Computed properties of LuTiO2S (P4/mmm)

LuTiO2S was built from LaTiO2S (P4/mmm; itself made from LaTiO3 by substitution) by replacing La by Pr, then replacing Pr by Lu.

How was it computed?
VASP relaxed the cell in PBE, with PBE PAW potentials (O, S, Ti_sv, Lu_3), a 520 eV cutoff, Gaussian smearing of 0.1 eV. A copy was also relaxed with the machine-learned potential MACE-MPA-0.

Computing times, on virtual CPUs of a shared server
Method | k-points | One run
PBE (VASP) | 10×10×8 | 99 s on 1 CPU
LAK (VASP) | 10×10×8 | 6.1 min on 1 CPU
MACE-MPA-0 | n/a | under 1 s on 1 CPU
One run is the wall time to compute the 5-atom cell from scratch, at fixed geometry with those k-points, plus any analysis of its bands, orbitals and charges, which differs between methods.

A machine-learned potential finds that this structure, once disturbed, distorts and gains at least 357 meV per atom. The density of states is a broadened average over interpolated bands, and can be 20% or more from the value at the Fermi level itself. The formation energy's elemental references include the S8 molecule. PBE (VASP): With the Lu_3 pseudopotential, Lu's bonds to O and F come out up to about 1% shorter than in all-electron runs with the same functional, and volumes up to 4% smaller.

Where are the atoms?
Tetragonal, P4/mmm (No. 123), with a = 3.851 Å, c = 4.846 Å
O 2e (0, 1/2, 1/2)
S 1c (1/2, 1/2, 0)
Ti 1d (1/2, 1/2, 1/2)
Lu 1a (0, 0, 0)

What does the calculation predict?
Property | PBE | MACE-MPA-0
Formation energy (eV/atom) | −2.275 | −2.384
Volume per atom (Å³) | 14.37 | 14.32
Bulk modulus (GPa) | n/a | 131
Density of states at E_F (states/eV per atom) | 0.33 | n/a

It has no band gap in PBE, and the states at the Fermi level are mainly Ti d and Lu d.

What is known of its stability?
At 0 K, MACE-MPA-0 finds it unstable, with imaginary vibration at the zone centre (down to 206i cm⁻¹).